Relaxed structures: Ni4Ag5Sn3

Hydrostatic pressure was applied to Ni4Ag5Sn3. The atoms and the lattice relaxed at each pressure.

Ni4Ag5Sn3 (P3m1), at 1.5 GPa, relaxed in PBEsol (VASP):
{"group": "P3m1", "cell": {"a": 4.409, "c": 10.993}, "sites": [["Ag", "1a", 0, 0, 0.2532], ["Ag", "1a", 0, 0, 0.4989], ["Ag", "1a", 0, 0, 0.75], ["Ag", "1b", "1/3", "2/3", 0.8427], ["Ag", "1c", "2/3", "1/3", 0.915], ["Ni", "1b", "1/3", "2/3", 0.102], ["Ni", "1b", "1/3", "2/3", 0.5985], ["Ni", "1c", "2/3", "1/3", 0.1563], ["Ni", "1c", "2/3", "1/3", 0.3864], ["Sn", "1a", 0, 0, 0.0177], ["Sn", "1b", "1/3", "2/3", 0.3489], ["Sn", "1c", "2/3", "1/3", 0.6304]]}

Ni4Ag5Sn3 (P3m1), at 3 GPa, relaxed in PBEsol (VASP):
{"group": "P3m1", "cell": {"a": 4.395, "c": 10.944}, "sites": [["Ag", "1a", 0, 0, 0.2531], ["Ag", "1a", 0, 0, 0.499], ["Ag", "1a", 0, 0, 0.7501], ["Ag", "1b", "1/3", "2/3", 0.8426], ["Ag", "1c", "2/3", "1/3", 0.9149], ["Ni", "1b", "1/3", "2/3", 0.1017], ["Ni", "1b", "1/3", "2/3", 0.5978], ["Ni", "1c", "2/3", "1/3", 0.1565], ["Ni", "1c", "2/3", "1/3", 0.3872], ["Sn", "1a", 0, 0, 0.0173], ["Sn", "1b", "1/3", "2/3", 0.3487], ["Sn", "1c", "2/3", "1/3", 0.6312]]}

Ni4Ag5Sn3 (P3m1), at 4.5 GPa, relaxed in PBEsol (VASP):
{"group": "P3m1", "cell": {"a": 4.382, "c": 10.898}, "sites": [["Ag", "1a", 0, 0, 0.253], ["Ag", "1a", 0, 0, 0.499], ["Ag", "1a", 0, 0, 0.7502], ["Ag", "1b", "1/3", "2/3", 0.8425], ["Ag", "1c", "2/3", "1/3", 0.9148], ["Ni", "1b", "1/3", "2/3", 0.1014], ["Ni", "1b", "1/3", "2/3", 0.5973], ["Ni", "1c", "2/3", "1/3", 0.1568], ["Ni", "1c", "2/3", "1/3", 0.3878], ["Sn", "1a", 0, 0, 0.017], ["Sn", "1b", "1/3", "2/3", 0.3484], ["Sn", "1c", "2/3", "1/3", 0.6318]]}

Ni4Ag5Sn3 (P3m1), at 6 GPa, relaxed in PBEsol (VASP):
{"group": "P3m1", "cell": {"a": 4.369, "c": 10.857}, "sites": [["Ag", "1a", 0, 0, 0.2529], ["Ag", "1a", 0, 0, 0.499], ["Ag", "1a", 0, 0, 0.7503], ["Ag", "1b", "1/3", "2/3", 0.8423], ["Ag", "1c", "2/3", "1/3", 0.9148], ["Ni", "1b", "1/3", "2/3", 0.1011], ["Ni", "1b", "1/3", "2/3", 0.5968], ["Ni", "1c", "2/3", "1/3", 0.157], ["Ni", "1c", "2/3", "1/3", 0.3885], ["Sn", "1a", 0, 0, 0.0167], ["Sn", "1b", "1/3", "2/3", 0.3482], ["Sn", "1c", "2/3", "1/3", 0.6324]]}
